Relaxed structures: La2AsTe

In La2AsTe, a fraction x of the As atoms was replaced by P. Every composition used one cell of 8 atoms with 2 of these sites, and the atoms and the lattice relaxed.

La2AsTe (Pmmn), relaxed in PBEsol:
{"group": "Pmmn", "origin": 2, "cell": {"a": 4.377, "b": 6.252, "c": 8.935}, "sites": [["As", "2b", 0.25, 0.75, 0.8765], ["La", "2a", 0.25, 0.25, 0.3509], ["La", "2a", 0.25, 0.25, 0.8915], ["Te", "2b", 0.25, 0.75, 0.3785]]}

La2AsTe (Pmmn), relaxed in HSE06:
{"group": "Pmmn", "origin": 2, "cell": {"a": 4.42, "b": 6.319, "c": 9.054}, "sites": [["As", "2b", 0.25, 0.75, 0.8768], ["La", "2a", 0.25, 0.25, 0.3469], ["La", "2a", 0.25, 0.25, 0.8929], ["Te", "2b", 0.25, 0.75, 0.3796]]}

La2AsTe (Pmmn), relaxed in HSE03:
{"group": "Pmmn", "origin": 2, "cell": {"a": 4.423, "b": 6.324, "c": 9.056}, "sites": [["As", "2b", 0.25, 0.75, 0.8768], ["La", "2a", 0.25, 0.25, 0.3472], ["La", "2a", 0.25, 0.25, 0.8928], ["Te", "2b", 0.25, 0.75, 0.3795]]}

La4AsPTe2 (Pmm2), relaxed in PBEsol:
{"group": "Pmm2", "cell": {"a": 4.333, "b": 6.223, "c": 8.931}, "sites": [["As", "1c", 0.5, 0, 0.8775], ["La", "1a", 0, 0, 0.11], ["La", "1a", 0, 0, 0.6502], ["La", "1d", 0.5, 0.5, 0.3425], ["La", "1d", 0.5, 0.5, 0.8973], ["P", "1b", 0, 0.5, 0.1225], ["Te", "1b", 0, 0.5, 0.6203], ["Te", "1c", 0.5, 0, 0.3796]]}

La4AsPTe2 (Pmm2), relaxed in HSE06:
{"group": "Pmm2", "cell": {"a": 4.375, "b": 6.287, "c": 9.045}, "sites": [["As", "1c", 0.5, 0, 0.8779], ["La", "1a", 0, 0, 0.1087], ["La", "1a", 0, 0, 0.6536], ["La", "1d", 0.5, 0.5, 0.339], ["La", "1d", 0.5, 0.5, 0.8987], ["P", "1b", 0, 0.5, 0.1224], ["Te", "1b", 0, 0.5, 0.6194], ["Te", "1c", 0.5, 0, 0.3803]]}

La4AsPTe2 (Pmm2), relaxed in HSE03:
{"group": "Pmm2", "cell": {"a": 4.378, "b": 6.292, "c": 9.048}, "sites": [["As", "1c", 0.5, 0, 0.8779], ["La", "1a", 0, 0, 0.1088], ["La", "1a", 0, 0, 0.6534], ["La", "1d", 0.5, 0.5, 0.3391], ["La", "1d", 0.5, 0.5, 0.8987], ["P", "1b", 0, 0.5, 0.1224], ["Te", "1b", 0, 0.5, 0.6195], ["Te", "1c", 0.5, 0, 0.3802]]}

La2PTe (Pmmn), relaxed in PBEsol:
{"group": "Pmmn", "origin": 2, "cell": {"a": 4.29, "b": 6.192, "c": 8.92}, "sites": [["La", "2a", 0.25, 0.25, 0.3413], ["La", "2a", 0.25, 0.25, 0.8954], ["P", "2b", 0.25, 0.75, 0.8788], ["Te", "2b", 0.25, 0.75, 0.3811]]}

La2PTe (Pmmn), relaxed in HSE06:
{"group": "Pmmn", "origin": 2, "cell": {"a": 4.333, "b": 6.255, "c": 9.028}, "sites": [["La", "2a", 0.25, 0.25, 0.3384], ["La", "2a", 0.25, 0.25, 0.8967], ["P", "2b", 0.25, 0.75, 0.8789], ["Te", "2b", 0.25, 0.75, 0.3815]]}

La2PTe (Pmmn), relaxed in HSE03:
{"group": "Pmmn", "origin": 2, "cell": {"a": 4.335, "b": 6.26, "c": 9.031}, "sites": [["La", "2a", 0.25, 0.25, 0.3385], ["La", "2a", 0.25, 0.25, 0.8967], ["P", "2b", 0.25, 0.75, 0.879], ["Te", "2b", 0.25, 0.75, 0.3814]]}
